Relaxed structures: MnAl

In MnAl, one Mn atom in 16 was replaced by Fe or Co. All runs used one cell of 32 atoms, in which the atoms and the lattice relaxed.

MnAl (P4/mmm), spin-polarized, relaxed in r2SCAN (doubtful: the k-mesh, or the interpolation on it, may be too coarse):
{"group": "P4/mmm", "cell": {"a": 2.729, "c": 3.578}, "sites": [["Al", "1d", 0.5, 0.5, 0.5], ["Mn", "1a", 0, 0, 0]]}

Fe substituting for Mn in MnAl (P4/mmm), 1 in 16, spin-polarized, relaxed in r2SCAN (doubtful: the k-mesh, or the interpolation on it, may be too coarse):
{"group": "I4/mmm", "cell": {"a": 7.645, "c": 14.724}, "sites": [["Al", "16n", 0, 0.2485, 0.1255], ["Al", "16n", 0, 0.2502, 0.3754], ["Fe", "2a", 0, 0, 0], ["Mn", "2b", 0, 0, 0.5], ["Mn", "4c", 0, 0.5, 0], ["Mn", "4d", 0, 0.5, 0.25], ["Mn", "4e", 0, 0, 0.2514], ["Mn", "8f", 0.25, 0.25, 0.25], ["Mn", "8h", 0.2473, 0.2473, 0]]}

Fe substituting for Mn in MnAl (P4/mmm), 1 in 16, spin-polarized, relaxed in PBEsol (doubtful: it relaxed to a cell whose proportions differ from the given one's by over 8%):
{"group": "I4/mmm", "cell": {"a": 7.707, "c": 13.679}, "sites": [["Al", "16n", 0, 0.2489, 0.1251], ["Al", "16n", 0, 0.2503, 0.3751], ["Fe", "2a", 0, 0, 0], ["Mn", "2b", 0, 0, 0.5], ["Mn", "4c", 0, 0.5, 0], ["Mn", "4d", 0, 0.5, 0.25], ["Mn", "4e", 0, 0, 0.2507], ["Mn", "8f", 0.25, 0.25, 0.25], ["Mn", "8h", 0.2491, 0.2491, 0]]}

Fe substituting for Mn in MnAl (P4/mmm), 1 in 16, spin-polarized, relaxed in r2SCAN+rVV10 (doubtful: the k-mesh, or the interpolation on it, may be too coarse):
{"group": "I4/mmm", "cell": {"a": 7.637, "c": 14.605}, "sites": [["Al", "16n", 0, 0.2485, 0.1255], ["Al", "16n", 0, 0.2502, 0.3753], ["Fe", "2a", 0, 0, 0], ["Mn", "2b", 0, 0, 0.5], ["Mn", "4c", 0, 0.5, 0], ["Mn", "4d", 0, 0.5, 0.25], ["Mn", "4e", 0, 0, 0.2514], ["Mn", "8f", 0.25, 0.25, 0.25], ["Mn", "8h", 0.2475, 0.2475, 0]]}

Fe substituting for Mn in MnAl (P4/mmm), 1 in 16, spin-polarized, relaxed in HSE06 (doubtful):
{"group": "I4/mmm", "cell": {"a": 7.964, "c": 15.239}, "sites": [["Al", "16n", 0, 0.2481, 0.1245], ["Al", "16n", 0, 0.2515, 0.3757], ["Fe", "2a", 0, 0, 0], ["Mn", "2b", 0, 0, 0.5], ["Mn", "4c", 0, 0.5, 0], ["Mn", "4d", 0, 0.5, 0.25], ["Mn", "4e", 0, 0, 0.2491], ["Mn", "8f", 0.25, 0.25, 0.25], ["Mn", "8h", 0.2452, 0.2452, 0]]}

Co substituting for Mn in MnAl (P4/mmm), 1 in 16, spin-polarized, relaxed in r2SCAN (doubtful):
{"group": "I4/mmm", "cell": {"a": 7.753, "c": 14.137}, "sites": [["Al", "16n", 0, 0.247, 0.1213], ["Al", "16n", 0, 0.25, 0.3749], ["Co", "2a", 0, 0, 0], ["Mn", "2b", 0, 0, 0.5], ["Mn", "4c", 0, 0.5, 0], ["Mn", "4d", 0, 0.5, 0.25], ["Mn", "4e", 0, 0, 0.2496], ["Mn", "8f", 0.25, 0.25, 0.25], ["Mn", "8h", 0.2468, 0.2468, 0.5]]}

Co substituting for Mn in MnAl (P4/mmm), 1 in 16, spin-polarized, relaxed in PBEsol:
{"group": "I4/mmm", "cell": {"a": 7.755, "c": 13.439}, "sites": [["Al", "16n", 0, 0.2479, 0.1219], ["Al", "16n", 0, 0.2504, 0.3742], ["Co", "2a", 0, 0, 0], ["Mn", "2b", 0, 0, 0.5], ["Mn", "4c", 0, 0.5, 0], ["Mn", "4d", 0, 0.5, 0.25], ["Mn", "4e", 0, 0, 0.2487], ["Mn", "8f", 0.25, 0.25, 0.25], ["Mn", "8h", 0.2467, 0.2467, 0.5]]}

Co substituting for Mn in MnAl (P4/mmm), 1 in 16, spin-polarized, relaxed in r2SCAN+rVV10 (doubtful):
{"group": "I4/mmm", "cell": {"a": 7.734, "c": 14.099}, "sites": [["Al", "16n", 0, 0.247, 0.1214], ["Al", "16n", 0, 0.25, 0.3749], ["Co", "2a", 0, 0, 0], ["Mn", "2b", 0, 0, 0.5], ["Mn", "4c", 0, 0.5, 0], ["Mn", "4d", 0, 0.5, 0.25], ["Mn", "4e", 0, 0, 0.2497], ["Mn", "8f", 0.25, 0.25, 0.25], ["Mn", "8h", 0.247, 0.247, 0.5]]}
